Triclinic Ba6In4AsP7 from first principles

Ba6In4AsP7 was modelled from Ba3In2P4 (C2/c) by replacing 12.5% of the P by As in an ordered pattern.

Structure relaxed by r2SCAN in a DFT program. Also run on that structure: the hybrid HSE06. Relaxed separately: PBEsol.

Computing times, on virtual CPUs of a shared AMD EPYC server
Method | k-points | One run
r2SCAN | 3×3×3 | 2 min on 2 CPUs
PBEsol | 3×3×3 | 1.9 min on 1 CPU
r2SCAN+D4 | 3×3×3 | 68 s on 2 CPUs
HSE06 | 2×2×2 | 69 s on 2 CPUs
DD-r2SCANH | 2×2×2 | 99 s on 2 CPUs
One run is the wall time to compute the 18-atom cell from scratch, at fixed geometry with those k-points, plus any analysis of its bands, orbitals and charges, which differs between methods. One run of DD-r2SCANH leaves out the run for its permittivity.

The formation energy's elemental references include orthorhombic P.

The crystal is triclinic (P1). Its primitive cell in extended XYZ format, in Å:
18
Lattice="7.0547 -5.4671 -0.0014 7.067 5.4829 -0.0103 -0.0457 -0.0058 7.1422" pbc="T T T"
As 8.661 -1.883 0.194
P 5.37 1.919 6.951
P 5.378 -1.928 3.389
P 8.696 1.929 3.746
P 2.216 0.922 4.063
P 11.872 -0.925 3.079
P 11.856 0.936 6.64
P 2.228 -0.919 0.499
In 2.85 1.32 6.53
In 11.274 -1.318 0.599
In 11.219 1.341 4.168
In 2.86 -1.341 2.969
Ba 7.03 -4.407 1.8
Ba 7.041 4.398 5.346
Ba 8.773 -1.409 3.85
Ba 5.3 1.416 3.242
Ba 5.252 -1.422 6.804
Ba 8.809 1.459 0.308

Property | Method and value
Band gap (eV) | r2SCAN gives 1.49, HSE06 gives 1.77, PBEsol gives 1.09
Formation energy (eV/atom) | r2SCAN gives −1.035, PBEsol gives −0.841
Volume per atom (Å³) | r2SCAN gives 30.68, PBEsol gives 29.47
Mean static permittivity | r2SCAN gives 18.8
Bulk modulus (GPa) | PBEsol gives 44

In r2SCAN the gap is direct; the valence edge is mainly P p.

At 0 K, r2SCAN finds no imaginary vibration at the zone centre. Its r2SCAN energy of mixing from Ba3In2P4 and Ba3In2As4 in the C2/c structure is −3 meV/atom.